NbZrO4 (P4/nbm)

This crystal was built from HfZrO4 (Pban; itself made from HfO2 by substitution) by replacing Hf by Nb.

Structure relaxed by PBE in the program VASP. Relaxed separately: the machine-learned potential MACE-MPA-0.

Computing times, on virtual CPUs of a shared server
Method | k-points | One run
PBE (VASP) | 7×6×7 | 3.2 min on 4 CPUs
MACE-MPA-0 | n/a | under 1 s on 1 CPU
One run is the wall time to compute the 12-atom cell from scratch, at fixed geometry with those k-points, plus any analysis of its bands, orbitals and charges, which differs between methods.

A machine-learned potential finds that this structure, once disturbed, distorts and gains at least 22 meV per atom.

The crystal is tetragonal (P4/nbm). Its primitive cell in fractional coordinates:
a, b, c = 5.156, 5.156, 5.087 Å; α, β, γ = 90°, 90°, 90°
O 0.7999 0.2999 0.2386
O 0.2999 0.2001 0.2386
O 0.2001 0.7001 0.2386
O 0.7001 0.7999 0.2386
O 0.2001 0.2999 0.7614
O 0.7001 0.2001 0.7614
O 0.7999 0.7001 0.7614
O 0.2999 0.7999 0.7614
Zr 0 0 0
Zr 0.5 0.5 0
Nb 0 0.5 0.5
Nb 0.5 0 0.5

At 0 K, MACE-MPA-0 finds it unstable against strain.

Property | PBE | MACE-MPA-0
Formation energy (eV/atom) | −2.884 | −2.976
Volume per atom (Å³) | 11.27 | 11.45

It has no band gap in PBE, and the states at the Fermi level are mainly Nb d.